Relaxed structures: Ag12CuIn3

In Ag12CuIn3, every Cu atom was replaced by Ni or Au. Each began in the structure of Ag12CuIn3, and the atoms and the lattice relaxed within its symmetry.

Ag12CuIn3 (P4/mmm), relaxed in SOGGA (VASP):
{"group": "P4/mmm", "cell": {"a": 4.09, "c": 16.156}, "sites": [["Ag", "1c", 0.5, 0.5, 0], ["Ag", "1d", 0.5, 0.5, 0.5], ["Ag", "2h", 0.5, 0.5, 0.2425], ["Ag", "4i", 0, 0.5, 0.1147], ["Ag", "4i", 0, 0.5, 0.3711], ["Cu", "1a", 0, 0, 0], ["In", "1b", 0, 0, 0.5], ["In", "2g", 0, 0, 0.2417]]}

Ag12NiIn3 (P4/mmm), relaxed in PBEsol (VASP):
{"group": "P4/mmm", "cell": {"a": 4.125, "c": 16.022}, "sites": [["Ag", "1c", 0.5, 0.5, 0], ["Ag", "1d", 0.5, 0.5, 0.5], ["Ag", "2h", 0.5, 0.5, 0.242], ["Ag", "4i", 0, 0.5, 0.1127], ["Ag", "4i", 0, 0.5, 0.3703], ["In", "1b", 0, 0, 0.5], ["In", "2g", 0, 0, 0.2391], ["Ni", "1a", 0, 0, 0]]}

Ag12NiIn3 (P4/mmm), relaxed in SOGGA (VASP):
{"group": "P4/mmm", "cell": {"a": 4.104, "c": 15.956}, "sites": [["Ag", "1c", 0.5, 0.5, 0], ["Ag", "1d", 0.5, 0.5, 0.5], ["Ag", "2h", 0.5, 0.5, 0.242], ["Ag", "4i", 0, 0.5, 0.1129], ["Ag", "4i", 0, 0.5, 0.3703], ["In", "1b", 0, 0, 0.5], ["In", "2g", 0, 0, 0.2394], ["Ni", "1a", 0, 0, 0]]}

Ag12AuIn3 (P4/mmm), relaxed in PBEsol (VASP):
{"group": "P4/mmm", "cell": {"a": 4.118, "c": 16.475}, "sites": [["Ag", "1c", 0.5, 0.5, 0], ["Ag", "1d", 0.5, 0.5, 0.5], ["Ag", "2h", 0.5, 0.5, 0.2471], ["Ag", "4i", 0, 0.5, 0.1209], ["Ag", "4i", 0, 0.5, 0.3733], ["Au", "1a", 0, 0, 0], ["In", "1b", 0, 0, 0.5], ["In", "2g", 0, 0, 0.2453]]}

Ag12AuIn3 (P4/mmm), relaxed in SOGGA (VASP):
{"group": "P4/mmm", "cell": {"a": 4.1, "c": 16.373}, "sites": [["Ag", "1c", 0.5, 0.5, 0], ["Ag", "1d", 0.5, 0.5, 0.5], ["Ag", "2h", 0.5, 0.5, 0.247], ["Ag", "4i", 0, 0.5, 0.1209], ["Ag", "4i", 0, 0.5, 0.3732], ["Au", "1a", 0, 0, 0], ["In", "1b", 0, 0, 0.5], ["In", "2g", 0, 0, 0.2453]]}
